Tetragonal TiVSn from first principles

The starting structure is a calculated one from the Alexandria database (agm002358530).

How was it computed?
Our DFT code relaxed the cell in r2SCAN, with our DFT code's soft PAW datasets, plane waves to 500 eV, Gaussian smearing of 0.1 eV. That geometry also served for the hybrid HSE06 (our DFT code). A copy was also relaxed with PBEsol (our DFT code) and the machine-learned potential PET-MAD-S 1.6.

Computing times, on virtual CPUs of a shared AMD EPYC server
Method | k-points | One run
r2SCAN (our DFT code) | 9×9×9 | 48 s on 1 CPU
r2SCAN (VASP) | 9×9×9 | not given
PBEsol (our DFT code) | 9×9×9 | 31 s on 1 CPU
SCAN+rVV10 (VASP) | 9×9×9 | not given
r2SCAN (our DFT code, second run) | 9×9×9 | 62 s on 1 CPU
HSE06 (our DFT code) | 9×9×9 | 34 s on 8 CPUs
HSE12s (our DFT code) | 9×9×9 | 66 s on 8 CPUs
PET-MAD-S 1.6 | n/a | under 1 s on 1 CPU
One run is the wall time to compute the 6-atom cell from scratch, at fixed geometry with those k-points, plus any analysis of its bands, orbitals and charges, which differs between methods.

HSE06 tends to make a metal's bands too wide and its moments too large, so a GGA is often nearer to measurement. The density of states is a broadened average over interpolated bands, and can be 20% or more from the value at the Fermi level itself.

Where are the atoms?
{"space_group": "I4/mmm (No. 139)", "abc_angstrom": [3.847, 3.847, 14.369], "angles": [90, 90, 90], "sites": [["Ti", "4e", 0, 0, 0.1639], ["V", "4c", 0, 0.5, 0], ["Sn", "4e", 0, 0, 0.3602]]}

What does the calculation predict?
Property | r2SCAN | HSE06 | PBEsol | PET-MAD-S 1.6
Formation energy (eV/atom) | −0.208 | n/a | −0.217 | −0.227
Volume per atom (Å³) | 17.72 | n/a | 17.28 | 17.79
Bulk modulus (GPa) | n/a | n/a | 131 | 111
Density of states at E_F (states/eV per atom) | 0.63 | 0.49 | 0.66 | n/a
Shear modulus (GPa) | n/a | n/a | 35 | 45
Highest phonon at Γ (cm⁻¹) | n/a | n/a | 293 | 284

It has no band gap in r2SCAN, and the states at the Fermi level are mainly Ti d and V d. It has none in HSE06 or HSE12s either.

What is known of its stability?
At 0 K, PBEsol finds no imaginary vibration at the zone centre, though PET-MAD-S 1.6 finds it unstable, with imaginary vibration in a supercell of 24 atoms (down to 95i cm⁻¹).